Relaxed structures: MgPb4SnS6

Films of MgPb4SnS6 with (110) faces were cut to different thicknesses. Each has the bulk's composition, and bare surfaces. Indices refer to the conventional cell of the ordered crystal (P2/m). On the hexagonal axes of the simpler crystal in which Mg and Sn aren't told apart, (110) is of the type {10-10}. The in-plane lattice was held at the bulk's, and all atoms relaxed.

The (110) surface of MgPb4SnS6 (P2/m), 3.6 Å film, relaxed in PBE (GPAW):
12
Lattice="10.1764 0.0006 0 -0.0256 8.2809 0 0 0 15.4936" pbc="T T F"
Pb 9.004 1.012 6.226
Pb 8.991 5.205 6.224
S 6.616 0.894 7.116
S 6.603 5.331 7.111
Sn 5.075 3.109 7.747
S 10.164 3.11 7.747
Mg 5.063 7.25 7.747
S 10.151 7.25 7.747
S 3.548 0.888 8.383
S 3.535 5.325 8.378
Pb 1.159 1.014 9.269
Pb 1.147 5.207 9.268

The (110) surface of MgPb4SnS6 (P2/m), 7.2 Å film, relaxed in PBE (GPAW):
24
Lattice="10.1764 0.0006 0 -0.0256 8.2809 0 0 0 19.0789" pbc="T T F"
S 3.555 1.343 6.721
S 4.041 5.52 6.709
Pb 8.01 0.999 6.787
Pb 8.065 5.211 6.856
S 9.553 3.054 7.42
Sn 5.039 3.265 7.582
S 9.713 7.377 7.659
Mg 4.584 7.673 7.848
Pb 1.876 5.176 8.444
Pb 1.5 1.078 8.583
S 6.452 0.602 9.113
S 7.135 5.14 9.378
S 2.99 7.297 9.701
S 3.699 3.554 9.966
Pb 8.65 3.078 10.496
Pb 8.249 7.261 10.635
Mg 5.541 4.765 11.231
S 0.412 5.06 11.42
Sn 5.112 0.891 11.497
S 0.597 1.102 11.659
Pb 2.06 7.227 12.223
Pb 2.141 3.157 12.292
S 6.595 2.813 12.358
S 6.084 6.917 12.37

The (110) surface of MgPb4SnS6 (P2/m), 10.8 Å film, relaxed in PBE (GPAW):
36
Lattice="10.1764 0.0006 0 -0.0256 8.2809 0 0 0 22.6643" pbc="T T F"
Pb 8.225 1.055 6.748
S 3.862 5.388 6.723
S 3.767 0.977 6.774
Pb 8.085 5.138 6.903
Sn 5.077 3.165 7.506
S 9.787 3.125 7.583
S 9.775 7.251 7.65
Mg 4.869 7.315 8.034
Pb 1.953 5.218 8.614
Pb 1.902 1.048 8.676
S 6.639 0.828 8.95
S 6.583 5.344 9.197
S 3.706 3.24 9.908
S 3.473 7.192 10.119
Pb 8.524 3.135 10.232
Pb 8.452 7.26 10.242
Sn 5.075 1.047 11.332
S 10.163 1.047 11.332
Mg 5.062 5.187 11.332
S 10.151 5.188 11.332
Pb 1.673 3.115 12.422
Pb 1.6 7.24 12.432
S 6.652 3.183 12.546
S 6.419 7.134 12.756
S 3.541 5.031 13.468
S 3.512 1.266 13.714
Pb 8.249 1.045 13.988
Pb 8.172 5.157 14.05
Mg 5.256 3.06 14.631
S 0.35 3.124 15.014
S 0.337 7.25 15.081
Sn 5.048 7.21 15.159
Pb 2.04 5.236 15.761
Pb 1.925 1.039 15.917
S 6.383 1.116 15.89
S 6.263 4.987 15.941
